Crystal record: KNaCd2Sb2 (P-3m1)

The starting structure is a calculated one from the Alexandria database (agm004743936).

How was it computed?
The geometry is from HSE06 (our DFT code, 420 eV cutoff) under symmetry constraints. Single-point runs followed with r2SCAN+rVV10 (VASP). Values from r2SCAN (our DFT code) and the machine-learned potential PET-OMAD-S follow a separate relaxation.

Computing times, on virtual CPUs of a shared AMD EPYC server
Method | k-points | One run
HSE06 (our DFT code) | 9×9×4 | 41 s on 8 CPUs
HSE06 (VASP) | 3×3×2 | not given
r2SCAN (our DFT code) | 9×9×4 | 45 s on 1 CPU
r2SCAN+rVV10 (VASP) | 9×9×4 | not given
OFR2 (VASP) | 9×9×4 | not given
PET-OMAD-S | n/a | under 1 s on 1 CPU
One run is the wall time to compute the 6-atom cell from scratch, at fixed geometry with those k-points, plus any analysis of its bands, orbitals and charges, which differs between methods. Semilocal runs correct the energies, forces and stresses of HSE06 (VASP) for a coarse k-mesh, and a single run's time leaves them out.

Spin-orbit coupling is left out of the properties listed below, though the crystal holds Sb.

Where are the atoms?
data_KNaCd2Sb2
_symmetry_space_group_name_H-M 'P-3m1'
_symmetry_Int_Tables_number 164
_cell_length_a 4.835
_cell_length_b 4.835
_cell_length_c 9.097
_cell_angle_alpha 90
_cell_angle_beta 90
_cell_angle_gamma 120
loop_
_atom_site_label
_atom_site_fract_x
_atom_site_fract_y
_atom_site_fract_z
Na1 0 0 0.5
K1 0 0 0
Cd1 0.6667 0.3333 0.3272
Sb1 0.3333 0.6667 0.2724

What does the calculation predict?
Property | Method and value
Band gap (eV) | HSE06 gives 0.52, r2SCAN gives 0.25, r2SCAN+rVV10 gives 0.24
Formation energy (eV/atom) | HSE06 gives −0.430, r2SCAN gives −0.464, PET-OMAD-S gives −0.329
Volume per atom (Å³) | HSE06 gives 30.69, r2SCAN gives 30.27, PET-OMAD-S gives 29.01
Bulk modulus (GPa) | PET-OMAD-S gives 23
Shear modulus (GPa) | PET-OMAD-S gives 13
Debye temperature from elasticity (K) | PET-OMAD-S gives 173
Highest phonon at Γ (cm⁻¹) | PET-OMAD-S gives 177

In HSE06 the gap is nearly direct; the valence edge is mainly Sb p. In VASP, HSE06 gives a band gap of 0.61 eV.

What is known of its stability?
At 0 K, PBEsol in our DFT code finds no imaginary vibration at the zone centre.